HfPt2Se6 (P-3m1)

HfPt2Se6 was derived from TiPt2Se6 (P-3m1; itself made from PtSe2 by substitution) by replacing Ti by Hf.

Method
PBE+D3(BJ): plane-wave DFT (VASP), gave the structure

Computing times, on virtual CPUs of a shared server
Method | k-points | One run
PBE+D3(BJ) (VASP) | 9×9×2 | 2.7 min on 1 CPU
r2SCAN+rVV10 (VASP) | 9×9×2 | 5.3 min on 4 CPUs
One run is the wall time to compute the 9-atom cell from scratch, at fixed geometry with those k-points, plus any analysis of its bands, orbitals and charges, which differs between methods.

The density of states is a broadened average over interpolated bands, and can be 20% or more from the value at the Fermi level itself.

Structure
The crystal is trigonal (P-3m1). Its primitive cell in POSCAR format:
HfPt2Se6
1.0
1.8678 -3.2351 0
1.8678 3.2351 0
0 0 16.0321
Hf Se Pt
1 6 2
Direct
0 0 0.5
0.3333 0.6667 0.0719
0.6667 0.3333 0.9281
0.3333 0.6667 0.4013
0.6667 0.3333 0.2337
0.3333 0.6667 0.7663
0.6667 0.3333 0.5987
0 0 0.8478
0 0 0.1522

Properties
Property | PBE+D3(BJ)
Formation energy (eV/atom) | −0.690
Volume per atom (Å³) | 21.53
Density of states at E_F (states/eV per atom) | 0.13

It has no band gap in PBE+D3(BJ), and the states at the Fermi level are mainly Se p and Hf d.